Relaxed structures from a DFT study of interstitial Na in Si3N4 (P63/m)

They can include metastable forms and reference structures, such as a clean host or a free molecule. Learned potentials proposed many of the starting structures, and made any amorphous part.

A periodic cell (N96NaSi72, charge +1), relaxed in r2SCAN:
169
Lattice="0 13.1731 0 11.4083 6.5866 0 -3.8028 6.5866 -11.6244" pbc="T T T"
N -2.428 8.555 -10.898
N 1.016 10.995 -10.898
N 3.801 10.977 -10.897
Si -2.212 11.656 -10.897
Si 5.393 11.655 -10.899
Si 2.418 12.015 -10.897
N -2.396 13.38 -10.898
N 5.211 13.379 -10.898
N 1.377 15.142 -10.898
Si -0.209 15.846 -10.897
Si 7.396 15.847 -10.899
N -2.787 17.583 -10.899
N -0.002 17.562 -10.897
N 4.818 17.584 -10.898
N 7.605 17.564 -10.898
Si 1.589 18.241 -10.898
Si -1.384 18.603 -10.899
Si 6.222 18.602 -10.898
N 1.409 19.966 -10.898
N 5.177 21.727 -10.898
Si 3.593 22.434 -10.898
N -1.408 6.379 -9.445
Si -1.594 8.103 -9.446
N -0.002 8.78 -9.443
N 2.786 8.758 -9.442
Si 0.207 10.497 -9.446
N -1.377 11.204 -9.443
N 6.227 11.201 -9.445
N 2.391 12.965 -9.444
Si -2.422 14.33 -9.446
Si 5.185 14.328 -9.446
Si 2.212 14.69 -9.446
N -1.017 15.348 -9.443
N 3.803 15.368 -9.443
N 6.586 15.351 -9.445
Si 4.01 17.083 -9.449
N 2.428 17.793 -9.442
N 6.191 19.552 -9.442
Si 1.38 20.916 -9.449
Si 6.015 21.278 -9.449
N 7.604 21.955 -9.444
Si 7.813 23.672 -9.446
Si -1.38 5.43 -7.994
N -2.431 8.557 -7.992
Si 3.593 9.257 -7.994
N 1.02 10.989 -7.992
N 3.798 10.972 -7.982
Si -2.212 11.656 -7.993
Si 5.391 11.651 -7.994
Si 2.417 12.015 -7.993
N -2.403 13.379 -7.992
N 5.211 13.376 -7.992
N 1.379 15.149 -7.992
Si -0.208 15.845 -7.993
Si 7.393 15.85 -7.994
N 0.005 17.563 -7.982
N 4.816 17.583 -7.99
N 7.602 17.569 -7.982
Si 1.592 18.243 -7.994
Si 6.219 18.604 -7.994
N 1.41 19.968 -7.989
N 5.179 21.726 -7.989
N 8.625 24.171 -7.993
N -1.405 6.38 -6.54
Si 1.352 7.748 -6.546
Si -1.601 8.103 -6.542
N 2.8 8.727 -6.522
N -0.01 8.787 -6.536
Si 0.209 10.504 -6.541
Si 7.816 10.505 -6.542
N -1.369 11.211 -6.541
N 6.226 11.197 -6.54
N 2.381 12.969 -6.541
Si 5.189 14.322 -6.542
Si 2.205 14.689 -6.541
N -1.016 15.337 -6.54
N 3.801 15.357 -6.536
N 6.583 15.353 -6.539
Si 4.02 17.057 -6.546
N 2.447 17.82 -6.522
N 6.158 19.556 -6.523
Si 8.991 20.911 -6.541
Si 6.033 21.299 -6.546
N 7.614 21.959 -6.536
N -0.032 4.375 -5.086
Si 1.537 5.028 -5.085
Si -1.401 5.436 -5.086
Na 3.802 6.587 -5.137
N 1.413 6.779 -5.087
N 5.164 8.558 -5.087
Si 3.585 9.325 -5.085
N 1.024 10.988 -5.086
N 3.803 11.011 -5.086
N 8.613 11.004 -5.087
Si 5.407 11.667 -5.086
Si 2.408 12.034 -5.085
N 5.222 13.383 -5.086
N 8.978 15.13 -5.086
N 1.378 15.153 -5.086
Si -0.22 15.828 -5.085
Si 7.399 15.829 -5.086
N 7.633 17.546 -5.086
N 4.828 17.595 -5.087
Si 9.217 18.242 -5.085
Si 6.282 18.577 -5.085
N 9.003 19.963 -5.085
N -1.016 2.164 -3.63
N 2.445 4.646 -3.648
N 6.16 6.382 -3.648
Si 1.355 7.747 -3.627
Si 6.031 8.124 -3.626
N 2.8 8.729 -3.648
N -0.009 8.786 -3.637
N 7.612 8.786 -3.638
Si 0.209 10.503 -3.63
Si 7.815 10.505 -3.632
N 6.226 11.198 -3.632
N 2.382 12.969 -3.631
N 10.003 12.966 -3.632
Si 5.189 14.323 -3.631
Si 2.206 14.69 -3.63
Si 9.809 14.689 -3.631
N 3.801 15.359 -3.638
N 6.584 15.353 -3.632
Si 4.019 17.06 -3.627
N 10.039 17.796 -3.63
Si 8.99 20.912 -3.63
Si -0.208 2.673 -2.178
N 0.005 4.391 -2.189
Si 1.593 5.07 -2.177
Si 6.218 5.431 -2.177
N 1.409 6.795 -2.183
N 5.18 8.554 -2.182
Si 3.594 9.256 -2.177
N 1.02 10.989 -2.18
N 3.798 10.971 -2.189
N 8.624 10.998 -2.181
Si 5.391 11.651 -2.178
Si 2.418 12.015 -2.179
Si 10.028 12.016 -2.178
N 5.211 13.376 -2.18
N 1.379 15.149 -2.179
N 8.977 15.143 -2.18
Si 7.394 15.849 -2.178
N 4.816 17.582 -2.183
N 7.601 17.569 -2.189
Si 9.195 18.243 -2.178
N 9.006 19.966 -2.179
Si 4.01 3.909 -0.724
N 2.428 4.621 -0.729
N 6.189 6.379 -0.729
Si 1.38 7.744 -0.724
Si 8.987 7.743 -0.725
Si 6.016 8.105 -0.723
N -0.002 8.78 -0.729
N 2.787 8.757 -0.728
N 7.604 8.783 -0.729
N 10.39 8.762 -0.728
Si 0.207 10.497 -0.725
Si 7.814 10.5 -0.727
N 6.227 11.2 -0.726
N 2.392 12.965 -0.729
N 10.001 12.965 -0.727
Si 5.185 14.327 -0.727
Si 2.211 14.69 -0.725
Si 9.814 14.69 -0.727
N 3.803 15.367 -0.729
N 6.586 15.351 -0.726
N 10.031 17.79 -0.728

A periodic cell (N48NaSi36, charge +1), relaxed in HSE06:
85
Lattice="3.8028 -6.5866 5.8122 -7.6055 0 5.8122 -3.8028 -6.5866 -5.8122" pbc="T T T"
N -2.773 -8.773 -2.184
N -6.209 -6.387 -2.183
N -2.426 -4.604 -2.183
N -1.013 -11.007 -0.735
Si -3.587 -9.264 -0.73
N -5.172 -8.563 -0.728
N -9.024 -6.795 -0.736
N -1.407 -6.787 -0.728
Si -6.227 -5.437 -0.73
Si -1.593 -5.065 -0.73
N -4.829 -4.415 -0.728
N -1.371 -1.964 -0.736
Si -0.209 -10.502 0.724
N -7.608 -8.785 0.727
N -2.777 -8.763 0.72
N 0.002 -8.786 0.727
Si -6.012 -8.113 0.722
Si -8.989 -7.744 0.724
Si -1.378 -7.74 0.722
N -6.199 -6.39 0.721
N -2.433 -4.613 0.72
Si -4.018 -3.913 0.722
N -3.802 -2.195 0.726
Si -2.21 -1.52 0.724
Si -2.409 -12.025 2.176
Si -5.358 -11.621 2.168
N -3.78 -10.97 2.177
N -1.011 -11.01 2.174
Si -3.584 -9.251 2.173
N -5.18 -8.572 2.175
N -9.029 -6.796 2.174
N -1.396 -6.789 2.175
Si -6.218 -5.447 2.173
Si 1.333 -5.419 2.168
Si -9.209 -5.078 2.177
Si -1.606 -5.068 2.173
N -7.61 -4.419 2.177
N -4.832 -4.404 2.175
N -0.019 -4.378 2.176
Si -7.383 -2.726 2.168
Si 0.208 -2.663 2.176
N -1.37 -1.959 2.174
N -6.255 -11.228 3.619
Si -7.828 -10.45 3.636
Si -0.219 -10.512 3.631
N -7.601 -8.758 3.628
N -2.792 -8.753 3.63
N -0.024 -8.793 3.628
Si -6.002 -8.099 3.628
Si 1.555 -8.143 3.636
Si -8.993 -7.73 3.632
Si -1.395 -7.738 3.628
N -6.182 -6.381 3.631
N 1.442 -6.393 3.619
N -2.433 -4.632 3.63
Si -4.011 -3.928 3.628
N -3.783 -2.214 3.628
N -6.594 -2.146 3.619
Si -2.197 -1.522 3.631
Si -5.135 -1.172 3.636
Si -5.392 -11.651 5.084
N -3.804 -10.978 5.078
Si -3.594 -9.261 5.08
N -5.18 -8.563 5.084
N -1.404 -6.794 5.084
Si -6.222 -5.433 5.08
Si 1.376 -5.434 5.083
Si -1.592 -5.071 5.08
N -7.604 -4.393 5.078
N -4.824 -4.408 5.084
N -0.001 -4.395 5.077
Si -7.392 -2.681 5.083
N -6.228 -11.2 6.533
N -2.789 -8.758 6.54
Si -6.016 -8.112 6.533
Si -1.377 -7.744 6.533
N -6.187 -6.382 6.54
N 1.403 -6.383 6.533
N -2.431 -4.627 6.54
Si -4.016 -3.91 6.534
N -6.584 -2.184 6.533
N -5.152 -8.534 7.998
N -1.443 -6.785 7.998
N -4.813 -4.447 7.998
Na -3.803 -6.589 8.725

A periodic cell (N48NaSi36, net moment 1 μB), relaxed in HSE06:
85
Lattice="3.8028 -6.5866 5.8122 -7.6055 0 5.8122 -3.8028 -6.5866 -5.8122" pbc="T T T"
N -2.775 -8.773 -2.182
N -6.208 -6.387 -2.181
N -2.425 -4.604 -2.181
N -1.013 -11.009 -0.733
Si -3.588 -9.264 -0.729
N -5.174 -8.565 -0.728
N -9.027 -6.794 -0.734
N -1.409 -6.787 -0.728
Si -6.227 -5.437 -0.729
Si -1.593 -5.064 -0.729
N -4.828 -4.415 -0.728
N -1.37 -1.964 -0.733
Si -0.209 -10.504 0.725
N -7.609 -8.784 0.726
N -2.778 -8.763 0.72
N 0.001 -8.786 0.726
Si -6.012 -8.114 0.721
Si -8.991 -7.742 0.726
Si -1.379 -7.74 0.722
N -6.197 -6.39 0.72
N -2.432 -4.612 0.721
Si -4.018 -3.913 0.721
N -3.802 -2.194 0.726
Si -2.208 -1.52 0.725
Si -2.408 -12.026 2.178
Si -5.361 -11.621 2.168
N -3.78 -10.971 2.177
N -1.01 -11.011 2.176
Si -3.585 -9.25 2.172
N -5.181 -8.573 2.173
N -9.03 -6.795 2.176
N -1.398 -6.79 2.173
Si -6.216 -5.447 2.173
Si 1.337 -5.422 2.168
Si -9.208 -5.076 2.178
Si -1.607 -5.068 2.173
N -7.608 -4.418 2.177
N -4.831 -4.404 2.174
N -0.018 -4.379 2.176
Si -7.382 -2.723 2.167
Si 0.209 -2.663 2.177
N -1.37 -1.96 2.176
N -6.255 -11.228 3.62
Si -7.828 -10.453 3.638
Si -0.218 -10.513 3.632
N -7.603 -8.759 3.628
N -2.793 -8.753 3.628
N -0.023 -8.794 3.628
Si -6.002 -8.101 3.626
Si 1.558 -8.143 3.637
Si -8.996 -7.73 3.632
Si -1.395 -7.738 3.627
N -6.181 -6.382 3.628
N 1.443 -6.393 3.62
N -2.433 -4.63 3.628
Si -4.012 -3.928 3.627
N -3.784 -2.212 3.628
N -6.596 -2.145 3.619
Si -2.196 -1.523 3.631
Si -5.139 -1.169 3.637
Si -5.395 -11.649 5.084
N -3.804 -10.977 5.079
Si -3.594 -9.26 5.079
N -5.181 -8.565 5.081
N -1.405 -6.794 5.081
Si -6.22 -5.435 5.079
Si 1.378 -5.436 5.084
Si -1.594 -5.071 5.079
N -7.602 -4.393 5.078
N -4.824 -4.408 5.082
N -0.001 -4.396 5.078
Si -7.391 -2.68 5.084
N -6.227 -11.199 6.536
N -2.79 -8.756 6.537
Si -6.013 -8.114 6.533
Si -1.378 -7.741 6.533
N -6.185 -6.383 6.538
N 1.405 -6.383 6.535
N -2.432 -4.626 6.538
Si -4.017 -3.912 6.532
N -6.584 -2.183 6.535
N -5.153 -8.535 7.998
N -1.444 -6.785 7.997
N -4.812 -4.447 7.998
Na -3.803 -6.588 8.726

A periodic cell (N48NaSi36, charge -1), relaxed in HSE06:
85
Lattice="3.8028 -6.5866 5.8122 -7.6055 0 5.8122 -3.8028 -6.5866 -5.8122" pbc="T T T"
N -2.33 -4.648 -2.411
N -2.848 -8.838 -2.178
Si -1.541 -7.783 -2.162
N -6.221 -6.395 -2.187
Si -3.849 -3.943 -1.975
N -9.054 -6.816 -0.751
N -1.057 -10.931 -0.73
Si -3.624 -9.301 -0.698
N -5.187 -8.571 -0.725
N -1.62 -6.753 -0.728
Si -6.309 -5.442 -0.743
Si -1.938 -4.789 -0.662
N -5.004 -4.384 -0.724
N -1.341 -1.935 -0.723
Si -3.855 -3.912 0.523
N -7.597 -8.774 0.722
N -2.806 -8.782 0.743
N -0.029 -8.732 0.708
Si -6.01 -8.109 0.727
Si -9.004 -7.777 0.702
Si -1.437 -7.699 0.718
N -6.19 -6.398 0.713
N -3.78 -2.167 0.725
Si -2.205 -1.495 0.724
Si -0.271 -10.449 0.761
N -2.392 -4.685 0.988
Si -9.236 -5.074 1.945
N -9.088 -6.831 2.132
Si -6.066 -5.382 2.099
N -7.569 -4.437 2.058
N -4.748 -4.347 2.116
Si -2.368 -11.986 2.201
Si -5.394 -11.671 2.176
N -3.805 -10.994 2.193
N -0.987 -10.968 2.237
Si -3.597 -9.28 2.198
N -5.191 -8.569 2.187
N -1.387 -6.848 2.23
Si 1.412 -5.431 2.207
N 0.022 -4.432 2.246
Si -7.394 -2.707 2.158
Si 0.181 -2.725 2.163
N -1.367 -1.966 2.175
Si -1.544 -5.143 2.323
N -6.283 -11.197 3.581
Si -7.842 -10.438 3.635
N -2.806 -8.771 3.646
N 0.03 -8.786 3.65
N -7.644 -8.701 3.637
Si -6.004 -8.073 3.638
Si 1.602 -8.113 3.638
N 1.457 -6.381 3.647
N -5.998 -6.32 3.638
Si -3.98 -3.911 3.589
N -6.585 -2.218 3.615
N -3.791 -2.196 3.631
Si -2.208 -1.52 3.626
Si -5.186 -1.187 3.612
Si -1.365 -7.805 3.658
Na -7.968 -5.794 3.677
N -2.415 -4.636 3.719
Si -5.463 -11.673 5.003
N -3.894 -11.003 5.055
Si -3.608 -9.292 5.086
N -5.198 -8.566 5.087
N -1.412 -6.821 5.099
Si 1.394 -5.427 5.099
Si -1.596 -5.107 5.136
N -0.012 -4.425 5.127
N -4.79 -4.348 5.088
Si -7.395 -2.691 5.082
Si -6.149 -5.36 5.156
N -7.641 -4.382 5.156
N -6.303 -11.182 6.404
N -2.801 -8.766 6.527
Si -6.025 -8.105 6.541
Si -1.376 -7.775 6.542
Si -3.993 -3.891 6.546
N -6.586 -2.216 6.54
N -6.144 -6.367 6.556
N 1.453 -6.357 6.553
N -2.433 -4.628 6.561
N -5.175 -8.573 7.983
N -1.432 -6.808 7.99
N -4.829 -4.364 7.989

A periodic cell (N48NaSi36, net moment 1 μB), relaxed in HSE06:
85
Lattice="3.8028 -6.5866 5.8122 -7.6055 0 5.8122 -3.8028 -6.5866 -5.8122" pbc="T T T"
N -2.389 -4.647 -2.325
N -2.858 -8.846 -2.178
Si -1.552 -7.802 -2.168
N -6.189 -6.383 -2.191
Si -3.945 -3.919 -2.129
N -1.056 -10.941 -0.742
Si -3.632 -9.305 -0.698
N -5.191 -8.57 -0.724
N -9.054 -6.801 -0.742
N -1.599 -6.762 -0.725
Si -6.243 -5.435 -0.745
Si -1.814 -4.891 -0.651
N -4.859 -4.42 -0.733
N -1.35 -1.956 -0.726
Si -3.934 -3.878 0.645
Si -0.262 -10.448 0.72
N -7.603 -8.753 0.735
N -2.804 -8.787 0.737
N -0.026 -8.735 0.708
Si -6.008 -8.104 0.728
Si -9.017 -7.764 0.707
Si -1.436 -7.714 0.725
N -6.154 -6.383 0.715
N -3.789 -2.158 0.719
Si -2.201 -1.5 0.719
N -2.443 -4.676 0.923
Si -9.268 -5.06 2.004
N -9.124 -6.822 2.147
Si -6.076 -5.389 2.112
N -7.588 -4.445 2.098
N -4.78 -4.319 2.148
Si -2.395 -12.001 2.182
Si -5.4 -11.659 2.179
N -3.806 -10.994 2.19
N -1.009 -10.966 2.192
Si -3.597 -9.281 2.194
N -5.189 -8.575 2.184
N -1.408 -6.832 2.216
Si 1.403 -5.431 2.204
N 0.001 -4.435 2.215
Si -7.395 -2.712 2.167
Si 0.174 -2.727 2.159
N -1.378 -1.976 2.172
Si -1.576 -5.124 2.287
N -6.259 -11.177 3.6
Si -7.832 -10.442 3.632
N -2.795 -8.778 3.644
N 0.016 -8.783 3.64
N -7.643 -8.697 3.639
Si -5.992 -8.087 3.637
Si 1.602 -8.117 3.635
N 1.444 -6.387 3.641
N -5.951 -6.329 3.638
Si -3.985 -3.883 3.62
N -6.585 -2.219 3.622
N -3.794 -2.174 3.634
Si -2.205 -1.515 3.626
Si -5.196 -1.171 3.621
Si -1.377 -7.78 3.653
Na -7.919 -5.878 3.657
N -2.429 -4.625 3.698
Si -5.424 -11.656 5.023
N -3.834 -10.998 5.068
Si -3.602 -9.281 5.088
N -5.193 -8.577 5.09
N -1.426 -6.812 5.097
Si 1.386 -5.43 5.089
Si -1.606 -5.095 5.126
N -7.631 -4.412 5.138
N -0.017 -4.427 5.117
N -4.793 -4.331 5.102
Si -7.396 -2.7 5.081
Si -6.119 -5.378 5.156
N -6.284 -11.166 6.428
N -2.791 -8.779 6.534
Si -6.02 -8.112 6.542
Si -1.389 -7.755 6.545
N 1.447 -6.364 6.541
N -6.592 -2.221 6.537
N -6.135 -6.374 6.556
N -2.436 -4.615 6.559
Si -3.995 -3.874 6.56
N -5.18 -8.588 7.987
N -1.439 -6.798 7.994
N -4.832 -4.365 7.995

A periodic cell (N48NaSi36, charge +1), relaxed in DD-RSH-CAM:
85
Lattice="3.8028 -6.5866 5.8122 -7.6055 0 5.8122 -3.8028 -6.5866 -5.8122" pbc="T T T"
N -2.779 -8.775 -2.183
N -6.208 -6.381 -2.183
N -2.421 -4.608 -2.182
N -1.007 -11.004 -0.736
Si -3.594 -9.264 -0.73
N -5.177 -8.56 -0.729
N -9.026 -6.801 -0.735
N -1.409 -6.794 -0.728
Si -6.224 -5.432 -0.73
Si -1.59 -5.07 -0.73
N -4.823 -4.412 -0.729
N -1.376 -1.96 -0.736
Si -0.203 -10.502 0.724
N -7.608 -8.785 0.725
N -2.783 -8.765 0.721
N 0.002 -8.786 0.726
Si -6.016 -8.107 0.721
Si -8.992 -7.75 0.724
Si -1.381 -7.746 0.722
N -6.197 -6.384 0.72
N -2.428 -4.617 0.721
Si -4.012 -3.913 0.722
N -3.802 -2.195 0.725
Si -2.214 -1.514 0.724
Si -2.406 -12.02 2.176
Si -5.355 -11.627 2.169
N -3.78 -10.97 2.178
N -1.004 -11.008 2.174
Si -3.59 -9.252 2.174
N -5.184 -8.568 2.175
N -9.03 -6.803 2.174
N -1.398 -6.795 2.175
Si -6.215 -5.441 2.173
Si 1.336 -5.414 2.168
Si -9.205 -5.083 2.177
Si -1.602 -5.073 2.174
N -7.61 -4.419 2.178
N -4.826 -4.402 2.175
N -0.019 -4.378 2.178
Si -7.389 -2.727 2.169
Si 0.201 -2.663 2.176
N -1.375 -1.955 2.174
N -6.25 -11.232 3.62
Si -0.213 -10.512 3.631
Si -7.822 -10.45 3.636
N -7.601 -8.758 3.627
N -2.798 -8.756 3.631
N -0.024 -8.793 3.627
Si -6.005 -8.094 3.628
Si 1.552 -8.138 3.635
Si -8.996 -7.736 3.632
Si -1.397 -7.744 3.628
N -6.181 -6.375 3.631
N 1.443 -6.387 3.619
N -2.428 -4.636 3.631
Si -4.005 -3.928 3.627
N -3.783 -2.214 3.627
N -6.6 -2.148 3.62
Si -2.2 -1.517 3.631
Si -5.138 -1.178 3.636
Si -5.389 -11.656 5.084
N -3.804 -10.978 5.079
Si -3.6 -9.262 5.08
N -5.185 -8.559 5.084
N -1.405 -6.8 5.084
Si -6.219 -5.427 5.08
Si 1.379 -5.428 5.083
Si -1.589 -5.076 5.081
N -7.604 -4.393 5.079
N -4.818 -4.405 5.083
N -0.001 -4.395 5.079
Si -7.398 -2.682 5.084
N -6.223 -11.204 6.533
N -2.795 -8.76 6.54
Si -6.019 -8.107 6.533
Si -1.38 -7.749 6.533
N -6.186 -6.376 6.54
N 1.405 -6.377 6.533
N -2.426 -4.63 6.54
Si -4.009 -3.91 6.533
N -6.59 -2.186 6.533
N -5.157 -8.531 7.997
N -1.444 -6.792 7.998
N -4.807 -4.444 7.998
Na -3.803 -6.589 8.725

A periodic cell (N48NaSi36, net moment 1 μB), relaxed in DD-RSH-CAM:
85
Lattice="3.8028 -6.5866 5.8122 -7.6055 0 5.8122 -3.8028 -6.5866 -5.8122" pbc="T T T"
N -2.781 -8.775 -2.181
N -6.207 -6.381 -2.181
N -2.42 -4.608 -2.18
N -1.007 -11.006 -0.734
Si -3.594 -9.265 -0.729
N -5.178 -8.561 -0.729
N -9.028 -6.8 -0.734
N -1.41 -6.793 -0.728
Si -6.224 -5.432 -0.729
Si -1.59 -5.069 -0.728
N -4.822 -4.413 -0.728
N -1.375 -1.961 -0.734
Si -0.203 -10.504 0.725
N -7.609 -8.784 0.725
N -2.784 -8.765 0.721
N 0.002 -8.786 0.725
Si -6.016 -8.108 0.721
Si -8.994 -7.748 0.726
Si -1.382 -7.746 0.722
N -6.196 -6.384 0.72
N -2.427 -4.616 0.721
Si -4.011 -3.912 0.721
N -3.802 -2.194 0.725
Si -2.211 -1.515 0.725
Si -2.405 -12.02 2.178
Si -5.358 -11.626 2.168
N -3.78 -10.971 2.178
N -1.004 -11.008 2.176
Si -3.591 -9.251 2.173
N -5.186 -8.569 2.173
N -9.031 -6.802 2.176
N -1.399 -6.796 2.174
Si -6.213 -5.441 2.172
Si 1.339 -5.416 2.168
Si -9.205 -5.081 2.179
Si -1.603 -5.073 2.173
N -7.608 -4.418 2.178
N -4.825 -4.402 2.173
N -0.018 -4.38 2.178
Si -7.388 -2.723 2.167
Si 0.203 -2.664 2.178
N -1.374 -1.957 2.175
N -6.25 -11.232 3.62
Si -7.822 -10.453 3.637
Si -0.212 -10.513 3.632
N -7.603 -8.759 3.627
N -2.799 -8.756 3.629
N -0.023 -8.794 3.627
Si -6.006 -8.096 3.626
Si 1.554 -8.138 3.636
Si -8.998 -7.735 3.632
Si -1.398 -7.743 3.627
N -6.18 -6.376 3.628
N 1.445 -6.387 3.62
N -2.428 -4.634 3.629
Si -4.006 -3.927 3.627
N -3.784 -2.212 3.627
N -6.602 -2.147 3.62
Si -2.199 -1.517 3.631
Si -5.141 -1.175 3.637
Si -5.391 -11.654 5.085
N -3.804 -10.978 5.08
Si -3.6 -9.26 5.08
N -5.186 -8.561 5.081
N -1.406 -6.8 5.081
Si -6.217 -5.429 5.079
Si 1.38 -5.431 5.084
Si -1.591 -5.076 5.079
N -7.602 -4.393 5.079
N -4.818 -4.406 5.081
N -0.001 -4.396 5.08
Si -7.397 -2.68 5.085
N -6.222 -11.203 6.536
N -2.795 -8.758 6.538
Si -6.017 -8.109 6.532
Si -1.381 -7.747 6.533
N -6.183 -6.377 6.538
N 1.406 -6.377 6.535
N -2.427 -4.63 6.538
Si -4.011 -3.911 6.532
N -6.59 -2.185 6.535
N -5.158 -8.531 7.997
N -1.445 -6.791 7.997
N -4.806 -4.444 7.997
Na -3.803 -6.588 8.726

A periodic cell (N48NaSi36, charge -1), relaxed in DD-RSH-CAM:
85
Lattice="3.8028 -6.5866 5.8122 -7.6055 0 5.8122 -3.8028 -6.5866 -5.8122" pbc="T T T"
N -2.334 -4.656 -2.408
N -2.85 -8.834 -2.179
Si -1.535 -7.789 -2.162
N -6.22 -6.39 -2.188
Si -3.847 -3.941 -1.978
N -9.051 -6.82 -0.751
N -1.05 -10.935 -0.73
Si -3.629 -9.298 -0.7
N -5.191 -8.566 -0.724
N -1.607 -6.761 -0.729
Si -6.303 -5.437 -0.744
Si -1.936 -4.793 -0.662
N -4.994 -4.387 -0.724
N -1.345 -1.928 -0.723
Si -3.852 -3.913 0.527
N -7.597 -8.776 0.723
N -2.81 -8.782 0.742
N -0.026 -8.736 0.71
Si -6.013 -8.103 0.727
Si -9.004 -7.781 0.703
Si -1.437 -7.706 0.718
N -6.19 -6.392 0.713
N -3.781 -2.167 0.726
Si -2.209 -1.491 0.724
Si -0.262 -10.454 0.759
N -2.39 -4.688 0.984
Si -9.236 -5.079 1.952
N -9.079 -6.835 2.134
Si -6.071 -5.379 2.101
N -7.572 -4.434 2.066
N -4.747 -4.353 2.12
Si -2.368 -11.983 2.199
Si -5.391 -11.675 2.176
N -3.805 -10.993 2.193
N -0.985 -10.969 2.232
Si -3.602 -9.279 2.197
N -5.194 -8.564 2.186
N -1.39 -6.851 2.228
Si 1.412 -5.426 2.207
N 0.022 -4.428 2.243
Si -7.4 -2.704 2.159
Si 0.176 -2.721 2.164
N -1.371 -1.962 2.175
Si -1.544 -5.145 2.318
N -6.275 -11.203 3.584
Si -7.835 -10.446 3.635
N -2.81 -8.772 3.646
N -7.642 -8.71 3.636
Si -6.007 -8.071 3.638
Si 1.598 -8.107 3.638
N 1.453 -6.375 3.646
N -6.013 -6.319 3.638
Si -3.975 -3.913 3.591
N -6.589 -2.215 3.615
N -3.791 -2.197 3.63
Si -2.212 -1.515 3.626
Si -5.188 -1.19 3.612
N 0.029 -8.784 3.65
Si -1.368 -7.806 3.657
Na -7.973 -5.792 3.679
N -2.411 -4.639 3.717
Si -5.456 -11.677 5.006
N -3.89 -11.002 5.057
Si -3.612 -9.29 5.086
N -5.2 -8.561 5.087
N -1.414 -6.825 5.1
Si 1.395 -5.422 5.099
Si -1.593 -5.11 5.134
N -7.641 -4.376 5.149
N -4.786 -4.353 5.09
N -0.012 -4.422 5.125
Si -7.4 -2.686 5.082
Si -6.151 -5.356 5.153
N -6.295 -11.188 6.407
N -2.805 -8.768 6.528
Si -6.027 -8.099 6.541
Si -1.379 -7.778 6.542
Si -3.988 -3.894 6.545
N -6.591 -2.213 6.54
N -6.148 -6.361 6.555
N 1.449 -6.354 6.551
N -2.428 -4.631 6.56
N -5.179 -8.566 7.984
N -1.431 -6.812 7.99
N -4.823 -4.368 7.989

A periodic cell (N48NaSi36, net moment 1 μB), relaxed in DD-RSH-CAM:
85
Lattice="3.8028 -6.5866 5.8122 -7.6055 0 5.8122 -3.8028 -6.5866 -5.8122" pbc="T T T"
N -2.391 -4.653 -2.324
N -2.859 -8.841 -2.178
Si -1.545 -7.806 -2.168
N -6.189 -6.378 -2.191
Si -3.942 -3.918 -2.13
N -1.049 -10.944 -0.742
Si -3.636 -9.302 -0.7
N -5.194 -8.565 -0.724
N -9.05 -6.807 -0.742
N -1.586 -6.768 -0.725
Si -6.239 -5.43 -0.745
Si -1.811 -4.897 -0.652
N -4.854 -4.417 -0.733
N -1.354 -1.948 -0.726
Si -3.931 -3.881 0.649
Si -0.254 -10.452 0.72
N -7.602 -8.757 0.735
N -2.808 -8.786 0.736
N -0.025 -8.739 0.709
Si -6.011 -8.099 0.728
Si -9.017 -7.769 0.708
Si -1.436 -7.72 0.725
N -6.155 -6.378 0.715
N -3.79 -2.161 0.721
Si -2.206 -1.496 0.72
N -2.44 -4.678 0.92
Si -9.266 -5.065 2.008
N -9.113 -6.826 2.148
Si -6.081 -5.385 2.115
N -7.591 -4.442 2.104
Si -2.394 -11.997 2.182
Si -5.396 -11.664 2.178
N -3.806 -10.992 2.189
N -1.006 -10.966 2.19
Si -3.602 -9.279 2.193
N -5.192 -8.57 2.183
N -1.409 -6.835 2.215
Si 1.404 -5.426 2.203
N 0.001 -4.431 2.213
N -4.777 -4.326 2.151
Si -7.401 -2.708 2.167
Si 0.169 -2.723 2.16
N -1.382 -1.97 2.172
Si -1.575 -5.127 2.284
N -6.253 -11.184 3.602
Si -7.825 -10.45 3.632
N -2.8 -8.778 3.643
N 0.015 -8.782 3.64
N -7.641 -8.706 3.638
Si -5.995 -8.085 3.637
Si 1.598 -8.11 3.636
N 1.44 -6.38 3.641
N -5.966 -6.328 3.638
Si -3.98 -3.886 3.622
N -6.59 -2.217 3.623
N -3.794 -2.177 3.633
Si -2.208 -1.509 3.627
Si -5.198 -1.175 3.621
Si -1.381 -7.782 3.652
Na -7.923 -5.875 3.658
N -2.424 -4.629 3.696
Si -5.42 -11.662 5.025
N -3.833 -10.997 5.069
Si -3.606 -9.28 5.087
N -5.196 -8.571 5.09
N -1.426 -6.816 5.097
Si 1.387 -5.425 5.089
Si -1.602 -5.098 5.124
N -7.632 -4.407 5.132
N -0.017 -4.423 5.115
N -4.788 -4.337 5.102
Si -7.403 -2.695 5.081
Si -6.121 -5.374 5.153
N -6.278 -11.172 6.431
N -2.796 -8.78 6.535
Si -6.022 -8.105 6.542
Si -1.391 -7.76 6.544
N 1.443 -6.36 6.541
N -6.596 -2.219 6.537
N -6.14 -6.368 6.555
N -2.431 -4.619 6.558
Si -3.989 -3.878 6.559
N -5.184 -8.581 7.987
N -1.437 -6.803 7.993
N -4.826 -4.368 7.995
